Relaxed structures: Li2CdGeO4

In Li2CdGeO4, a fraction x of the Ge atoms was replaced by Si. Every composition used one cell of 16 atoms with 2 of these sites, and the atoms and the lattice relaxed.

Li2CdGeO4 (Pmn21), relaxed in PBEsol:
{"group": "Pmn2_1", "cell": {"a": 6.612, "b": 5.473, "c": 5.147}, "sites": [["Cd", "2a", 0, 0.8217, 0.991], ["Ge", "2a", 0, 0.1842, 0.482], ["Li", "4b", 0.2497, 0.6698, 0.4881], ["O", "2a", 0, 0.2027, 0.1385], ["O", "2a", 0, 0.8681, 0.5636], ["O", "4b", 0.2143, 0.3354, 0.6103]]}
